MgIn2CuAl3Ge2 (Amm2)

This crystal was built from Mg3CuAl3Ge2 (P-62m) by replacing 66.7% of the Mg by In in an ordered pattern.

The geometry is from r2SCAN (VASP, 500 eV cutoff) under symmetry constraints. Values from PBEsol (VASP) and the machine-learned potential PET-OMat-S follow a separate relaxation.

Computing times, on virtual CPUs of a shared AMD EPYC server
Method | k-points | One run
r2SCAN (VASP) | 6×6×8 | not given
PBEsol (VASP) | 6×6×8 | not given
HSE06 (our DFT code) | 6×6×8 | 66 s on 8 CPUs
HSE12s (our DFT code) | 6×6×8 | 75 s on 8 CPUs
PET-OMat-S | n/a | under 1 s on 1 CPU
One run is the wall time to compute the 9-atom cell from scratch, at fixed geometry with those k-points, plus any analysis of its bands, orbitals and charges, which differs between methods.

Optical values are for the mean permittivity over polarisations, from direct transitions, broadened by 0.1 eV or more, and lack excitons, local fields and phonons. They have a k-mesh of their own (8×8×12), which can leave them a few per cent off. Free electrons have Gaussian fillings of 0.2 eV here, and an assumed damping of 0.1 eV. In tests on known metals, the reflectance of orange or red light was typically 5 points off, but up to 30 in coloured ones such as copper and gold. In tests on known crystals, the index and extinction at 193 nm were typically 0.1 off, and at times 0.6. The density of states is a broadened average over interpolated bands, and can be 20% or more from the value at the Fermi level itself.

Property | r2SCAN | PBEsol | PET-OMat-S
Formation energy (eV/atom) | 0.010 | −0.029 | −0.001
Volume per atom (Å³) | 18.56 | 18.47 | 19.20
Reflectance at 589 nm (%) | 74.1 | 78.1 | n/a
Refractive index at 589 nm | 3.26 | 2.85 | n/a
Extinction coefficient at 193 nm | 2.27 | 2.16 | n/a
Bulk modulus (GPa) | n/a | n/a | 56
Density of states within 0.4 eV of E_F (states/eV per atom) | 0.33 | 0.35 | n/a

It has no band gap in r2SCAN. It has none in HSE06 or HSE12s either.

At 0 K, PET-OMat-S finds no imaginary vibration in a supercell of 36 atoms. Its r2SCAN energy of mixing from Mg3CuAl3Ge2 and In3CuAl3Ge2 in the P-62m structure is +16 meV/atom.

The crystal is orthorhombic (Amm2). Its primitive cell in POSCAR format:
MgIn2CuAl3Ge2
1.0
6.806 -0.0965 0
-3.4866 6.0389 0
0 0 4.0971
Mg In Al Cu Ge
1 2 3 1 2
Direct
0 0.6106 0
0.6156 0.0083 0
0.3844 0.3926 0
0 0.2371 0.5
0.2378 0.9966 0.5
0.7622 0.7588 0.5
0 0.993 0
0.6704 0.3367 0.5
0.3296 0.6663 0.5